Crystal record: Rb4SrNi3F12 (R-3m)

The starting structure is that of Cs4CaMg3F12 (R-3m), with Mg replaced by Ni, Ca replaced by Sr, and Cs replaced by Rb.

Method
VASP relaxed the atoms and the lattice in PBE+U, with PBE PAW potentials (F, Ni_pv, Rb_sv, Sr_sv), a 520 eV cutoff, Gaussian smearing of 0.05 eV, U = 6.2 eV on Ni d and 4×4×4 k-points along the computed cell's own vectors. r2SCAN was run once at that geometry, with no U, from the same starting spins. The spins are collinear and spin–orbit coupling is left out, so no moment has an orbital part. An atom's moment is the part within a sphere round it, so the atoms' moments needn't add up to the cell's. In a test, such moments on V to Ni lay typically 0.2 to 0.4 μB from measured ordered moments. In a test, a search of spin orders like the one below ended with antiparallel spins for three in four known antiferromagnets, and with parallel ones for seven in eight ferromagnets.

Computing times, on virtual CPUs of a shared Intel Xeon server
Method | k-points | Work | Runs | Total CPU time
PBE+U (VASP) | 4×4×4 | 1 cell of 20 atoms, relaxed | 4 | 2.5 h
r2SCAN (VASP) | 4×4×4 | 1 cell of 20 atoms, fixed geometry | 1 | 1.7 h
A total includes any relaxation, mostly from another method's geometry, and further runs for band edges, spin states, other properties or references, whose cells and meshes can differ.

The PBE+U formation energy is against the pure elements, each relaxed by the same method but with no U on Ni. It includes the fitted corrections of Wang et al. (2021) that the Materials Project uses: −0.462 eV for each F and −2.541 eV for each Ni. In a test on known compounds, such values lay typically 0.05 eV per atom from measured enthalpies, and over 0.18 in one case of ten. It doesn't show whether the crystal is stable against other compounds.

Structure
The crystal is trigonal, R-3m (No. 166, hexagonal axes), with a = 6.172 Å, c = 31.276 Å. These and the sites are of the conventional cell, and the computed one has 20 atoms.

Element | Site | Position | Spin moment in PBE+U (μB) | Spin moment in r2SCAN (μB)
F | 18h | 0.1761, 0.3522, 0.0468 | 0.02 | 0.04
F | 18h | 0.0405, 0.5202, 0.1253 | 0.05 | 0.07
Ni | 3b | 0, 0, 1/2 | 1.82 | 1.74
Ni | 6c | 0, 0, 0.4139 | 1.83 | 1.76
Rb | 6c | 0, 0, 0.1314 | 0.00 | 0.00
Rb | 6c | 0, 0, 0.2761 | 0.00 | 0.00
Sr | 3a | 0, 0, 0 | 0.01 | 0.01

Results
Property | Method and value
Net spin moment of the 20-atom cell | PBE+U gives 6.00 μB, r2SCAN gives 6.00 μB
Formation energy | PBE+U gives −2.907 eV/atom
Volume | PBE+U gives 17.20 Å³ per atom

In PBE+U the state given has parallel spins, and a gap at the computed k-points. Its spins started with sizes of 3 μB on Ni. The crystal was first relaxed from a start with parallel spins, and two other patterns of signs were then tried at that geometry. The first state is the one given. The nearest other had antiparallel spins that don't cancel, with a net moment of 2.00 μB for this cell, and lay within 1 meV per atom of Ni of it, above or below. So small a difference leaves the true order open. The relaxation kept the symmetry of the atoms and their starting spins. Any distortions of under 0.02 Å were then averaged out.